Relaxed structures: SrNi4Cu8

The amount of Co in SrNi4Cu8 was varied, by putting it in place of one Cu atom (9-fold site) in cells of 52, 26 and 13 atoms. In each cell the atoms and the lattice relaxed.

SrNi4Cu8 (I4/mmm), relaxed in PBEsol:
{"group": "I4/mmm", "cell": {"a": 8.37, "c": 4.71}, "sites": [["Cu", "8i", 0, 0.3539, 0], ["Cu", "8j", 0, 0.2352, 0.5], ["Ni", "8f", 0.25, 0.25, 0.25], ["Sr", "2a", 0, 0, 0]]}

SrNi4Cu8 (I4/mmm), relaxed in r2SCAN+rVV10:
{"group": "I4/mmm", "cell": {"a": 8.385, "c": 4.703}, "sites": [["Cu", "8i", 0, 0.3544, 0], ["Cu", "8j", 0, 0.2364, 0.5], ["Ni", "8f", 0.25, 0.25, 0.25], ["Sr", "2a", 0, 0, 0]]}

SrNi4Cu8 (I4/mmm), relaxed in HSE06:
{"group": "I4/mmm", "cell": {"a": 8.504, "c": 4.778}, "sites": [["Cu", "8i", 0, 0.3537, 0], ["Cu", "8j", 0, 0.2357, 0.5], ["Ni", "8f", 0.25, 0.25, 0.25], ["Sr", "2a", 0, 0, 0]]}

Co substituting for Cu (9-fold site) in SrNi4Cu8 (I4/mmm), 3.12% Co, spin-polarized, relaxed in r2SCAN:
{"group": "Fmm2", "cell": {"a": 9.446, "b": 16.839, "c": 16.869}, "sites": [["Co", "4a", 0, 0, 0.1749], ["Cu", "4a", 0, 0, 0.3211], ["Cu", "4a", 0, 0, 0.6765], ["Cu", "4a", 0, 0, 0.8223], ["Cu", "8b", 0.25, 0.25, 0.0729], ["Cu", "8b", 0.25, 0.25, 0.4273], ["Cu", "8c", 0, 0.131, 0.7499], ["Cu", "8c", 0, 0.1315, 0.2507], ["Cu", "8c", 0, 0.1768, 0.0001], ["Cu", "8c", 0, 0.1773, 0.5002], ["Cu", "8c", 0, 0.2489, 0.1309], ["Cu", "8c", 0, 0.2499, 0.8692], ["Cu", "8d", 0.2482, 0, 0.6189], ["Cu", "8d", 0.2497, 0, 0.3808], ["Cu", "16e", 0.2497, 0.1191, 0.0002], ["Cu", "16e", 0.2499, 0.0728, 0.2503], ["Ni", "16e", 0.1246, 0.123, 0.1255], ["Ni", "16e", 0.125, 0.125, 0.8749], ["Ni", "16e", 0.1251, 0.1251, 0.3754], ["Ni", "16e", 0.1252, 0.1258, 0.6251], ["Sr", "4a", 0, 0, 0.4993], ["Sr", "4a", 0, 0, 0.9982], ["Sr", "8b", 0.25, 0.25, 0.2503]]}

Co substituting for Cu (9-fold site) in SrNi4Cu8 (I4/mmm), 3.12% Co, spin-polarized, relaxed in PBEsol:
{"group": "Fmm2", "cell": {"a": 9.423, "b": 16.709, "c": 16.734}, "sites": [["Co", "4a", 0, 0, 0.1744], ["Cu", "4a", 0, 0, 0.3203], ["Cu", "4a", 0, 0, 0.6764], ["Cu", "4a", 0, 0, 0.8228], ["Cu", "8b", 0.25, 0.25, 0.0731], ["Cu", "8b", 0.25, 0.25, 0.427], ["Cu", "8c", 0, 0.1322, 0.7499], ["Cu", "8c", 0, 0.1323, 0.2504], ["Cu", "8c", 0, 0.1767, 0.0001], ["Cu", "8c", 0, 0.1771, 0.5002], ["Cu", "8c", 0, 0.249, 0.1323], ["Cu", "8c", 0, 0.2499, 0.8675], ["Cu", "8d", 0.249, 0, 0.6181], ["Cu", "8d", 0.2496, 0, 0.3826], ["Cu", "16e", 0.249, 0.0728, 0.2503], ["Cu", "16e", 0.2498, 0.1178, 0.0001], ["Ni", "16e", 0.1243, 0.1231, 0.1253], ["Ni", "16e", 0.1249, 0.1251, 0.3754], ["Ni", "16e", 0.125, 0.125, 0.8749], ["Ni", "16e", 0.1252, 0.1255, 0.6251], ["Sr", "4a", 0, 0, 0.4994], ["Sr", "4a", 0, 0, 0.9993], ["Sr", "8b", 0.25, 0.25, 0.25]]}

Co substituting for Cu (9-fold site) in SrNi4Cu8 (I4/mmm), 6.25% Co, spin-polarized, relaxed in r2SCAN:
26
Lattice="-4.211 4.2045 2.3672 4.211 4.2045 2.3672 -4.211 4.2031 -7.0991" pbc="T T T"
Cu -2.208 4.203 -4.728
Cu -4.205 6.191 -4.733
Ni -6.308 6.324 -3.552
Ni -6.316 10.492 -3.552
Ni -2.103 6.311 -3.547
Sr -4.212 4.204 -2.366
Cu -1.232 4.204 -2.366
Cu 0.004 6.409 -2.368
Cu -4.205 7.185 -2.369
Cu -2 8.418 -2.365
Cu -4.209 9.635 -2.371
Ni -2.104 6.313 -1.18
Cu 0.002 2.977 0.007
Cu -2.208 4.204 -0.004
Cu 0.006 5.427 0.004
Cu -4.207 6.203 0.003
Cu -2.986 8.408 0.001
Ni -2.105 2.12 1.187
Ni -2.097 6.288 1.188
Ni 2.108 6.301 1.183
Ni -2.104 10.503 1.182
Co -1.245 4.204 2.367
Cu 1.204 4.204 2.367
Sr 4.189 4.204 2.367
Cu 0.006 6.421 2.369
Cu -2 8.399 2.367

Co substituting for Cu (9-fold site) in SrNi4Cu8 (I4/mmm), 6.25% Co, spin-polarized, relaxed in PBEsol:
26
Lattice="-4.1803 4.1674 2.3582 4.1803 4.1674 2.3582 -4.1803 4.1676 -7.075" pbc="T T T"
Cu -2.21 4.165 -4.709
Cu -4.174 6.125 -4.717
Ni -6.265 6.281 -3.543
Ni -2.084 6.257 -3.54
Ni -6.263 10.386 -3.544
Cu -1.225 4.167 -2.358
Cu 0.003 6.374 -2.359
Cu -4.172 7.124 -2.37
Cu -1.962 8.35 -2.361
Cu -4.172 9.551 -2.369
Ni -2.084 2.078 -1.177
Ni -2.088 6.261 -1.178
Cu 0.008 2.951 0.01
Cu -2.21 4.17 -0.008
Cu 0.008 5.379 0.011
Cu -4.177 6.128 0.001
Cu -2.959 8.335 0
Sr -0.003 8.335 0
Ni -2.082 2.117 1.186
Ni -2.084 6.222 1.184
Ni -2.088 10.408 1.178
Co -1.261 4.167 2.358
Cu 1.172 4.167 2.358
Sr 4.163 4.167 2.358
Cu 0.006 6.377 2.358
Cu -1.962 8.32 2.36

Co substituting for Cu (9-fold site) in SrNi4Cu8 (I4/mmm), 12.5% Co, spin-polarized, relaxed in r2SCAN:
13
Lattice="0 0 4.7266 4.2236 -4.1971 2.3633 4.2236 4.1971 -2.3633" pbc="T T T"
Co 2.954 0 0
Cu 5.412 0 0
Sr 8.418 0 0
Cu 4.239 2.204 0
Ni 2.124 -2.076 1.179
Ni 2.124 2.076 1.179
Cu 4.238 -1.219 2.363
Cu 2.012 0 2.363
Cu 6.435 0 2.363
Cu 4.238 1.219 2.363
Ni 2.124 -2.076 3.547
Ni 2.124 2.076 3.547
Cu 4.239 -2.204 4.727

Co substituting for Cu (9-fold site) in SrNi4Cu8 (I4/mmm), 12.5% Co, spin-polarized, relaxed in PBEsol:
13
Lattice="0 0 4.6965 4.1886 -4.1656 2.3482 4.1886 4.1656 -2.3482" pbc="T T T"
Co 2.924 0 0
Cu 5.362 0 0
Sr 8.358 0 0
Cu 4.197 2.198 0
Ni 2.105 -2.06 1.17
Ni 2.105 2.06 1.17
Cu 4.204 -1.209 2.348
Cu 1.989 0 2.348
Cu 6.408 0 2.348
Cu 4.204 1.209 2.348
Ni 2.105 -2.06 3.526
Ni 2.105 2.06 3.526
Cu 4.197 -2.198 4.696

Co substituting for Cu (9-fold site) in SrNi4Cu8 (I4/mmm), 12.5% Co, spin-polarized, relaxed in r2SCAN+rVV10:
13
Lattice="0 0 4.7092 4.2012 -4.1756 2.3546 4.2012 4.1756 -2.3546" pbc="T T T"
Co 2.94 0 0
Cu 5.382 0 0
Sr 8.374 0 0
Cu 4.216 2.206 0
Ni 2.113 -2.066 1.175
Ni 2.113 2.066 1.175
Cu 4.216 -1.212 2.355
Cu 1.99 0 2.355
Cu 6.413 0 2.355
Cu 4.216 1.212 2.355
Ni 2.113 -2.066 3.534
Ni 2.113 2.066 3.534
Cu 4.216 -2.206 4.709

Co substituting for Cu (9-fold site) in SrNi4Cu8 (I4/mmm), 12.5% Co, spin-polarized, relaxed in HSE06 (doubtful):
13
Lattice="0 0 4.798 4.3002 -4.3471 2.399 4.3002 4.3471 -2.399" pbc="T T T"
Ni 2.136 2.16 -1.18
Co 3.122 0 0
Cu 5.554 0 0
Sr 8.595 0 0
Cu 4.315 2.296 0
Ni 2.136 2.16 1.18
Cu 4.291 -1.255 2.399
Cu 2.032 0 2.399
Cu 6.542 0 2.399
Cu 4.291 1.255 2.399
Ni 2.136 -2.16 3.618
Cu 4.315 -2.296 4.798
Ni 2.136 -2.16 5.978
